Relaxed structures: TaSiC2

In TaSiC2, one Si atom in 9 (site 3 of 3) was replaced by Al or V. All runs used one cell of 36 atoms, in which the atoms and the lattice relaxed.

TaSiC2 (P3m1), relaxed in PBEsol (GPAW):
{"group": "P3m1", "cell": {"a": 3.215, "c": 16.315}, "sites": [["C", "1a", 0, 0, 0.3933], ["C", "1a", 0, 0, 0.8777], ["C", "1b", "1/3", "2/3", 0.2126], ["C", "1b", "1/3", "2/3", 0.5442], ["C", "1c", "2/3", "1/3", 0.026], ["C", "1c", "2/3", "1/3", 0.6969], ["Si", "1a", 0, 0, 0.5084], ["Si", "1a", 0, 0, 0.9986], ["Si", "1b", "1/3", "2/3", 0.6624], ["Ta", "1b", "1/3", "2/3", 0.338], ["Ta", "1c", "2/3", "1/3", 0.1607], ["Ta", "1c", "2/3", "1/3", 0.8275]]}

Al substituting for Si (site 3 of 3) in TaSiC2 (P3m1), 1 in 9, relaxed in PBEsol (GPAW):
{"group": "P31m", "cell": {"a": 5.616, "c": 16.173}, "sites": [["Al", "1a", 0, 0, 0.0017], ["C", "1a", 0, 0, 0.3918], ["C", "1a", 0, 0, 0.8725], ["C", "2b", "1/3", "2/3", 0.3919], ["C", "2b", "1/3", "2/3", 0.8776], ["C", "3c", 0, 0.3335, 0.6972], ["C", "3c", 0, 0.3532, 0.0286], ["C", "3c", 0, 0.6657, 0.2105], ["C", "3c", 0, 0.6667, 0.5436], ["Si", "1a", 0, 0, 0.5078], ["Si", "2b", "1/3", "2/3", 0.0002], ["Si", "2b", "1/3", "2/3", 0.5079], ["Si", "3c", 0, 0.6665, 0.6629], ["Ta", "3c", 0, 0.333, 0.1605], ["Ta", "3c", 0, 0.3346, 0.829], ["Ta", "3c", 0, 0.6666, 0.3375]]}

V substituting for Si (site 3 of 3) in TaSiC2 (P3m1), 1 in 9, relaxed in PBEsol (GPAW):
{"group": "P31m", "cell": {"a": 5.606, "c": 16.143}, "sites": [["C", "1a", 0, 0, 0.1211], ["C", "1a", 0, 0, 0.6084], ["C", "2b", "1/3", "2/3", 0.1228], ["C", "2b", "1/3", "2/3", 0.6082], ["C", "3c", 0, 0.3334, 0.4558], ["C", "3c", 0, 0.3417, 0.7883], ["C", "3c", 0, 0.6504, 0.9759], ["C", "3c", 0, 0.6672, 0.3019], ["Si", "1a", 0, 0, 0.492], ["Si", "2b", "1/3", "2/3", 0.0019], ["Si", "2b", "1/3", "2/3", 0.4918], ["Si", "3c", 0, 0.3336, 0.3364], ["Ta", "3c", 0, 0.3337, 0.6627], ["Ta", "3c", 0, 0.6681, 0.1696], ["Ta", "3c", 0, 0.6781, 0.8422], ["V", "1a", 0, 0, 0.9922]]}
